Pd15AuSn4 (P4/mmm)

This crystal was derived from Pd15CuSn4 (P4/mmm) by replacing Cu by Au.

Our DFT code relaxed the cell in r2SCAN, with our DFT code's soft PAW datasets, plane waves to 500 eV, Gaussian smearing of 0.1 eV. A copy was also relaxed with the hybrid HSE06 (our DFT code), PBEsol (our DFT code) and the machine-learned potential SevenNet-l3i5.

Computing times, on virtual CPUs of a shared AMD EPYC server
Method | k-points | One run
r2SCAN (our DFT code) | 8×8×2 | 91 s on 2 CPUs
r2SCAN (VASP) | 8×8×2 | not given
PBEsol (our DFT code) | 8×8×2 | 2.1 min on 1 CPU
r2SCAN (our DFT code, second run) | 8×8×2 | 58 s on 2 CPUs
HSE06 (our DFT code) | 8×8×2 | 56 s on 16 CPUs
HISS (our DFT code) | 8×8×2 | 64 s on 16 CPUs
SevenNet-l3i5 | n/a | under 1 s on 1 CPU
One run is the wall time to compute the 20-atom cell from scratch, at fixed geometry with those k-points, plus any analysis of its bands, orbitals and charges, which differs between methods.

HSE06 tends to make a metal's bands too wide and its moments too large, so a GGA is often nearer to measurement. The density of states is a broadened average over interpolated bands, and can be 20% or more from the value at the Fermi level itself.

The crystal is tetragonal (P4/mmm). Its primitive cell in extended XYZ format, in Å:
20
Lattice="4.0019 0 0 0 4.0019 0 0 0 19.8925" pbc="T T T"
Au 2.001 2.001 0
Pd 0 0 0
Pd 0 2.001 9.946
Pd 2.001 0 9.946
Pd 0 0 3.979
Pd 0 0 15.914
Pd 0 0 7.949
Pd 0 0 11.943
Pd 0 2.001 1.992
Pd 0 2.001 17.9
Pd 2.001 0 1.992
Pd 2.001 0 17.9
Pd 0 2.001 5.947
Pd 0 2.001 13.945
Pd 2.001 0 5.947
Pd 2.001 0 13.945
Sn 2.001 2.001 3.909
Sn 2.001 2.001 15.984
Sn 2.001 2.001 7.94
Sn 2.001 2.001 11.953

Property | r2SCAN | HSE06 | PBEsol | SevenNet-l3i5
Formation energy (eV/atom) | −0.411 | −0.562 | −0.435 | −0.418
Volume per atom (Å³) | 15.93 | 15.90 | 15.58 | 16.46
Bulk modulus (GPa) | n/a | n/a | n/a | 150
Density of states within 0.4 eV of E_F (states/eV per atom) | 0.60 | 0.38 | 0.66 | n/a

It has no band gap in r2SCAN, and the states at the Fermi level are mainly Pd d. It has none in HSE06 or HISS either.

At 0 K, SevenNet-l3i5 finds no imaginary vibration in a supercell of 80 atoms.